Relaxed structures: CsLaAl2Ge2

In CsLaAl2Ge2, every Cs atom was replaced by Na, K, Rb or Ba. Each began in the structure of CsLaAl2Ge2, and the atoms and the lattice relaxed within its symmetry.

RbLaAl2Ge2 (Pmm2), held on the lattice of CsLaAl2Ge2, relaxed in PBE (VASP):
{"group": "Pmm2", "cell": {"a": 4.344, "b": 5.026, "c": 7.673}, "sites": [["Al", "1b", 0, 0.5, 0.3384], ["Al", "1d", 0.5, 0.5, 0.8296], ["Ge", "1b", 0, 0.5, 0.6592], ["Ge", "1d", 0.5, 0.5, 0.1789], ["La", "1c", 0.5, 0, 0.491], ["Rb", "1a", 0, 0, 0.0029]]}
